Relaxed structures: GaAlN2

One point defect at a time was put into GaAlN2: N vacancy; Ga-on-Al antisite. The perfect cell has 32 atoms. Its lattice was held, and the atoms relaxed.

A neutral N vacancy in GaAlN2 (P-4m2), 32-atom cell, spin-polarized, relaxed in PBEsol (Quantum ESPRESSO):
{"group": "Fmm2", "cell": {"a": 12.573, "b": 12.573, "c": 8.851}, "sites": [["Al", "8d", 0.124, 0, 0.3734], ["Al", "8d", 0.1259, 0, 0.8798], ["Al", "16e", 0.1242, 0.2492, 0.3755], ["Ga", "8c", 0, 0.1232, 0.1137], ["Ga", "8c", 0, 0.1233, 0.6265], ["Ga", "16e", 0.2499, 0.1252, 0.6259], ["N", "4a", 0, 0, 0.495], ["N", "8b", 0.25, 0.25, 0.4948], ["N", "8c", 0, 0.2449, 0.4947], ["N", "8d", 0.2492, 0, 0.4964], ["N", "16e", 0.1242, 0.1239, 0.7583], ["N", "16e", 0.1243, 0.1247, 0.2533]]}

A neutral Ga-on-Al antisite in GaAlN2 (P-4m2), 32-atom cell, relaxed in PBEsol (Quantum ESPRESSO):
{"group": "I-42m", "cell": {"a": 8.89, "c": 8.851}, "sites": [["Al", "2a", 0, 0, 0], ["Al", "4c", 0, 0.5, 0], ["Al", "8i", 0.2494, 0.2494, 0.0002], ["Ga", "2b", 0, 0, 0.5], ["Ga", "16j", 0.0002, 0.2507, 0.7508], ["N", "8i", 0.1247, 0.1247, 0.8802], ["N", "8i", 0.128, 0.128, 0.3769], ["N", "16j", 0.1246, 0.3748, 0.6195]]}
